Relaxed structures: TaZrS4

One point defect at a time was put into TaZrS4: S vacancy (next to 1 Ta and 2 Zr); Ta vacancy; Ta-on-Zr antisite. The perfect cell has 24 atoms. Its lattice was held, and the atoms relaxed.

A neutral S vacancy (next to 1 Ta and 2 Zr) in TaZrS4 (P2/m), 24-atom cell, relaxed in r2SCAN+D3(BJ) (VASP):
23
Lattice="-5.8533 0 -6.072 5.8925 0 -6.1104 5.8729 -6.9833 -0.0192" pbc="T T T"
Ta 0.2 0 -11.762
S 4.495 -5.279 -11.29
S 1.545 -3.41 -10.288
S 1.659 0 -9.984
Zr 5.817 -5.285 -9.04
Zr -0.055 -1.699 -9.02
S 4.357 -3.391 -8.119
S -1.601 0 -8.024
S 1.362 -5.307 -7.055
S 7.439 -5.28 -7.083
S 1.566 -1.704 -7.064
Ta 5.867 -3.654 -6.259
Ta -0.006 -3.329 -6.239
Ta -0.018 0 -6.156
S 4.475 -1.704 -5.199
S 4.397 -5.241 -5.109
S -1.476 -1.742 -5.09
S 1.525 -3.573 -4.197
S 1.471 0 -4.102
Zr 6.037 -5.053 -3.218
Zr 0.164 -1.93 -3.199
S 4.337 -3.592 -2.028
S 1.342 -1.677 -0.964

A neutral S vacancy (next to 1 Ta and 2 Zr) in TaZrS4 (P2/m), 24-atom cell, relaxed in PBE+D3(BJ) (GPAW):
23
Lattice="-5.7186 0 -6.0058 5.7478 0 -6.035 5.7332 -6.9089 -0.0146" pbc="T T T"
Ta 0.208 0 -11.668
S 4.309 -5.236 -11.162
S 1.562 -3.381 -10.149
S 1.674 0 -9.886
Zr 5.677 -5.221 -8.949
Zr -0.056 -1.688 -8.935
S 4.182 -3.378 -8.019
S -1.609 0 -7.929
S 1.414 -5.249 -6.99
S 7.287 -5.212 -6.997
S 1.554 -1.697 -6.982
Ta 5.733 -3.542 -6.146
Ta 0 -3.367 -6.132
Ta -0.024 0 -6.043
S 4.219 -5.171 -5.056
S 4.294 -1.673 -5.142
S -1.514 -1.738 -5.041
S 1.548 -3.528 -4.129
S 1.483 0 -4.043
Zr 5.856 -4.999 -3.173
Zr 0.122 -1.91 -3.158
S 4.168 -3.531 -1.999
S 1.399 -1.66 -0.97

A neutral Ta vacancy in TaZrS4 (P2/m), 24-atom cell, relaxed in r2SCAN+D3(BJ) (VASP):
{"group": "C2/m", "cell": {"a": 11.746, "b": 13.967, "c": 8.434, "beta": 133.76}, "sites": [["S", "4i", 0.0374, 0, 0.3442], ["S", "4i", 0.0399, 0.5, 0.3266], ["S", "8j", 0.0342, 0.2532, 0.3206], ["S", "8j", 0.1991, 0.3767, 0.1503], ["S", "8j", 0.2047, 0.1321, 0.1643], ["Ta", "2b", 0, 0.5, 0], ["Ta", "4g", 0, 0.2412, 0], ["Zr", "8j", 0.236, 0.1224, 0.4864]]}

A neutral Ta vacancy in TaZrS4 (P2/m), 24-atom cell, relaxed in PBE+D3(BJ) (GPAW):
{"group": "C2/m", "cell": {"a": 11.466, "b": 13.818, "c": 8.293, "beta": 133.45}, "sites": [["S", "4i", 0.0329, 0, 0.3462], ["S", "4i", 0.0346, 0.5, 0.3267], ["S", "8j", 0.0294, 0.2528, 0.3219], ["S", "8j", 0.2049, 0.3762, 0.1511], ["S", "8j", 0.2082, 0.1299, 0.1635], ["Ta", "2b", 0, 0.5, 0], ["Ta", "4g", 0, 0.2431, 0], ["Zr", "8j", 0.2373, 0.1228, 0.4866]]}

A neutral Ta-on-Zr antisite in TaZrS4 (P2/m), 24-atom cell, relaxed in r2SCAN+D3(BJ) (VASP):
{"group": "C2/m", "cell": {"a": 11.746, "b": 13.967, "c": 8.434, "beta": 133.76}, "sites": [["S", "4i", 0.0361, 0, 0.8296], ["S", "4i", 0.0502, 0.5, 0.8484], ["S", "8j", 0.0486, 0.2504, 0.8459], ["S", "8j", 0.2113, 0.1214, 0.6675], ["S", "8j", 0.216, 0.3754, 0.6792], ["Ta", "2c", 0, 0, 0.5], ["Ta", "8j", 0.2393, 0.1218, 0.9817], ["Zr", "2d", 0, 0.5, 0.5], ["Zr", "4h", 0, 0.2518, 0.5]]}

A neutral Ta-on-Zr antisite in TaZrS4 (P2/m), 24-atom cell, relaxed in PBE+D3(BJ) (GPAW):
{"group": "C2/m", "cell": {"a": 11.466, "b": 13.818, "c": 8.293, "beta": 133.45}, "sites": [["S", "4i", 0.0329, 0, 0.8302], ["S", "4i", 0.0423, 0.5, 0.8455], ["S", "8j", 0.0419, 0.2505, 0.8445], ["S", "8j", 0.2168, 0.1212, 0.6687], ["S", "8j", 0.221, 0.3749, 0.6783], ["Ta", "2c", 0, 0, 0.5], ["Ta", "8j", 0.2444, 0.1232, 0.99], ["Zr", "2d", 0, 0.5, 0.5], ["Zr", "4h", 0, 0.2501, 0.5]]}
